Relaxed structures: Ba2SrWO6

A uniaxial stress strained Ba2SrWO6 along [0001]. Positive strain is tensile. Indices refer to the conventional cell of the ordered crystal (R-3). The atoms and the rest of the lattice relaxed, so that the only stress is the imposed one.

Ba2SrWO6 (R-3), -0.5% uniaxial strain along [0001], relaxed in r2SCAN (VASP):
{"group": "R-3", "cell": {"a": 6.147, "c": 14.563}, "sites": [["Ba", "6c", 0, 0, 0.2529], ["O", "18f", 0.045, 0.4594, 0.2431], ["Sr", "3a", 0, 0, 0], ["W", "3b", 0, 0, 0.5]]}

Ba2SrWO6 (R-3), -0.5% uniaxial strain along [0001], relaxed in PBEsol (Quantum ESPRESSO):
{"group": "R-3", "cell": {"a": 6.116, "c": 14.435}, "sites": [["Ba", "6c", 0, 0, 0.2533], ["O", "18f", 0.0442, 0.4575, 0.2438], ["Sr", "3a", 0, 0, 0], ["W", "3b", 0, 0, 0.5]]}

Ba2SrWO6 (R-3), +0.5% uniaxial strain along [0001], relaxed in r2SCAN (VASP):
{"group": "R-3", "cell": {"a": 6.129, "c": 14.709}, "sites": [["Ba", "6c", 0, 0, 0.2524], ["O", "18f", 0.0439, 0.46, 0.2425], ["Sr", "3a", 0, 0, 0], ["W", "3b", 0, 0, 0.5]]}

Ba2SrWO6 (R-3), +0.5% uniaxial strain along [0001], relaxed in PBEsol (Quantum ESPRESSO):
{"group": "R-3", "cell": {"a": 6.098, "c": 14.58}, "sites": [["Ba", "6c", 0, 0, 0.253], ["O", "18f", 0.0431, 0.458, 0.2431], ["Sr", "3a", 0, 0, 0], ["W", "3b", 0, 0, 0.5]]}

Ba2SrWO6 (R-3), +1% uniaxial strain along [0001], relaxed in r2SCAN (VASP):
{"group": "R-3", "cell": {"a": 6.119, "c": 14.782}, "sites": [["Ba", "6c", 0, 0, 0.2521], ["O", "18f", 0.0432, 0.4603, 0.2422], ["Sr", "3a", 0, 0, 0], ["W", "3b", 0, 0, 0.5]]}

Ba2SrWO6 (R-3), +1% uniaxial strain along [0001], relaxed in PBEsol (Quantum ESPRESSO):
{"group": "R-3", "cell": {"a": 6.088, "c": 14.652}, "sites": [["Ba", "6c", 0, 0, 0.2527], ["O", "18f", 0.0425, 0.4583, 0.2428], ["Sr", "3a", 0, 0, 0], ["W", "3b", 0, 0, 0.5]]}

Ba2SrWO6 (R-3), +1% uniaxial strain along [0001], other dimensions held, relaxed in r2SCAN (VASP):
{"group": "R-3", "cell": {"a": 6.139, "c": 14.782}, "sites": [["Ba", "6c", 0, 0, 0.2525], ["O", "18f", 0.044, 0.4605, 0.2422], ["Sr", "3a", 0, 0, 0], ["W", "3b", 0, 0, 0.5]]}

Ba2SrWO6 (R-3), +1% uniaxial strain along [0001], other dimensions held, relaxed in PBEsol (Quantum ESPRESSO):
{"group": "R-3", "cell": {"a": 6.108, "c": 14.652}, "sites": [["Ba", "6c", 0, 0, 0.253], ["O", "18f", 0.0432, 0.4584, 0.2429], ["Sr", "3a", 0, 0, 0], ["W", "3b", 0, 0, 0.5]]}
